Relaxed structures: In3Al2GaSe6

Biaxial strain was applied to a sheet of In3Al2GaSe6 in its plane. Positive strain is tensile. Only the atoms relaxed in the strained cells.

A sheet of In3Al2GaSe6, +0.75% biaxial strain in its plane, relaxed in PBEsol (VASP):
12
Lattice="0 6.7292 0 -5.8276 -3.3646 0 0 0 18.1958" pbc="T T F"
Se -3.874 -2.237 6.542
Se -1.943 1.108 6.542
Se -0.011 4.493 6.542
Al -3.885 2.243 7.593
Al 0 2.243 7.593
Ga -1.943 -1.122 7.754
In -3.885 2.243 10.244
In 0 2.243 10.244
In -1.943 -1.122 10.379
Se -3.913 -2.259 11.636
Se -5.799 1.105 11.636
Se -1.943 1.154 11.636

A sheet of In3Al2GaSe6, +1.5% biaxial strain in its plane, relaxed in PBEsol (VASP):
12
Lattice="0 6.7792 0 -5.871 -3.3896 0 0 0 18.1958" pbc="T T F"
Se -3.905 -2.254 6.556
Se -1.957 1.119 6.556
Se -0.009 4.525 6.556
Al -3.914 2.26 7.592
Al 0 2.26 7.592
Ga -1.957 -1.13 7.755
In -3.914 2.26 10.244
In 0 2.26 10.244
In -1.957 -1.13 10.382
Se -3.942 -2.276 11.62
Se -5.843 1.114 11.62
Se -1.957 1.162 11.62

A sheet of In3Al2GaSe6, +2.25% biaxial strain in its plane, relaxed in PBEsol (VASP):
12
Lattice="0 6.8293 0 -5.9144 -3.4147 0 0 0 18.1958" pbc="T T F"
Se -3.936 -2.272 6.57
Se -1.971 1.13 6.57
Se -0.007 4.557 6.57
Al -3.943 2.276 7.592
Al 0 2.276 7.592
Ga -1.971 -1.138 7.757
In -3.943 2.276 10.244
In 0 2.276 10.244
In -1.971 -1.138 10.387
Se -3.97 -2.292 11.605
Se -5.887 1.122 11.605
Se -1.971 1.17 11.605
